Relaxed structures: Sr3CdIrO6

Biaxial strain was applied to Sr3CdIrO6 in the (0001) plane. Positive strain is tensile. Indices refer to the conventional cell of the ordered crystal (R-3c). The atoms and the rest of the lattice relaxed, so that the only stress is the imposed one.

Sr3CdIrO6 (R-3c), -1.6% biaxial strain in the (0001) plane, spin-polarized, relaxed in LDA:
{"group": "R-3c", "cell": {"a": 9.259, "c": 11.705}, "sites": [["Cd", "6a", 0, 0, 0.25], ["Ir", "6b", 0, 0, 0], ["O", "36f", 0.0196, 0.1781, 0.3944], ["Sr", "18e", 0, 0.3612, 0.25]]}

Sr3CdIrO6 (R-3c), -0.8% biaxial strain in the (0001) plane, spin-polarized, relaxed in LDA:
{"group": "R-3c", "cell": {"a": 9.334, "c": 11.641}, "sites": [["Cd", "6a", 0, 0, 0.25], ["Ir", "6b", 0, 0, 0], ["O", "36f", 0.0197, 0.1779, 0.3944], ["Sr", "18e", 0, 0.3614, 0.25]]}

Sr3CdIrO6 (R-3c), +0.8% biaxial strain in the (0001) plane, spin-polarized, relaxed in LDA:
{"group": "R-3c", "cell": {"a": 9.485, "c": 11.516}, "sites": [["Cd", "6a", 0, 0, 0.25], ["Ir", "6b", 0, 0, 0], ["O", "36f", 0.0201, 0.1773, 0.8945], ["Sr", "18e", 0, 0.3613, 0.75]]}

Sr3CdIrO6 (R-3c), +1.6% biaxial strain in the (0001) plane, spin-polarized, relaxed in LDA:
{"group": "R-3c", "cell": {"a": 9.56, "c": 11.455}, "sites": [["Cd", "6a", 0, 0, 0.25], ["Ir", "6b", 0, 0, 0], ["O", "36f", 0.0202, 0.1771, 0.8946], ["Sr", "18e", 0, 0.3611, 0.75]]}

Sr3CdIrO6 (R-3c), +1.6% biaxial strain in the (0001) plane, other dimensions held, spin-polarized, relaxed in LDA:
{"group": "R-3c", "cell": {"a": 9.56, "c": 11.579}, "sites": [["Cd", "6a", 0, 0, 0.25], ["Ir", "6b", 0, 0, 0], ["O", "36f", 0.0198, 0.1763, 0.8948], ["Sr", "18e", 0, 0.3607, 0.75]]}
